Computed properties of NiPtTe10 (C2/m)

NiPtTe10 was built from PtTe5 (P2/m) by replacing 50% of the Pt by Ni in an ordered pattern.

How was it computed?
The geometry is from r2SCAN (our DFT code, 500 eV cutoff) under symmetry constraints. Single-point runs followed with the hybrid HSE06 (our DFT code). Values from PBEsol (our DFT code) and the machine-learned potential SevenNet-l3i5 follow a separate relaxation.

Computing times, on virtual CPUs of a shared Intel Xeon server
Method | k-points | One run
r2SCAN (our DFT code) | 6×6×6 | 2.9 min on 4 CPUs
r2SCAN (VASP) | 6×6×6 | not given
PBEsol (our DFT code) | 6×6×6 | 3.2 min on 2 CPUs
r2SCAN+rVV10 (our DFT code) | 6×6×6 | 3.5 min on 2 CPUs
HSE06 (our DFT code) | 6×6×6 | 5.8 min on 16 CPUs
SevenNet-l3i5 | n/a | under 1 s on 1 CPU
PBEsol+DMFT (w2dynamics) | 6×6×6 | not given
One run is the wall time to compute the 12-atom cell from scratch, at fixed geometry with those k-points, plus any analysis of its bands, orbitals and charges, which differs between methods. DMFT's k-points and times are for primitive cells, which can have fewer atoms, and one run covers its bands and all the iterations of its loop.

The properties listed below are for a state with no moment on Ni. HSE06 tends to make a metal's bands too wide and its moments too large, so a GGA is often nearer to measurement. The density of states is a broadened average over interpolated bands, and can be 20% or more from the value at the Fermi level itself.

Where are the atoms?
Monoclinic, C2/m (No. 12), with a = 10.410 Å, b = 8.140 Å, c = 9.823 Å, β = 121.7°
Te 4f (1/4, 1/4, 1/2), 4i (0.0175, 0, 0.274), 4i (0.5163, 0, 0.285), 8j (0.1977, 0.244, 0.108)
Ni 2a (0, 0, 0)
Pt 2b (0, 1/2, 0)

What does the calculation predict?
Property | r2SCAN | HSE06 | PBEsol | SevenNet-l3i5
Formation energy (eV/atom) | −0.108 | n/a | −0.135 | −0.134
Volume per atom (Å³) | 29.52 | n/a | 27.58 | 29.72
Bulk modulus (GPa) | n/a | n/a | 43 | 15
Density of states within 0.4 eV of E_F (states/eV per atom) | 0.38 | 0.30 | 0.43 | n/a
Shear modulus (GPa) | n/a | n/a | 23 | 9
Debye temperature from elasticity (K) | n/a | n/a | 188 | 122

It has no band gap in r2SCAN, and the states at the Fermi level are mainly Te p. It has none in HSE06 either. Dynamical mean-field theory (PBEsol+DMFT in w2dynamics; U = 8.5 eV and J = 0.93 eV on Ni d; a static U of 2 eV on Te p) describes the paramagnet at 600 K. Such results depend on U and J, and some true Mott insulators stay metals. The paramagnet is a Fermi liquid. It has a mass enhancement of 1.1 and no large unscreened d moment.

What is known of its stability?
At 0 K, PBEsol finds no imaginary vibration at the zone centre, though SevenNet-l3i5 finds it unstable, with imaginary vibration at the zone centre (down to 33i cm⁻¹).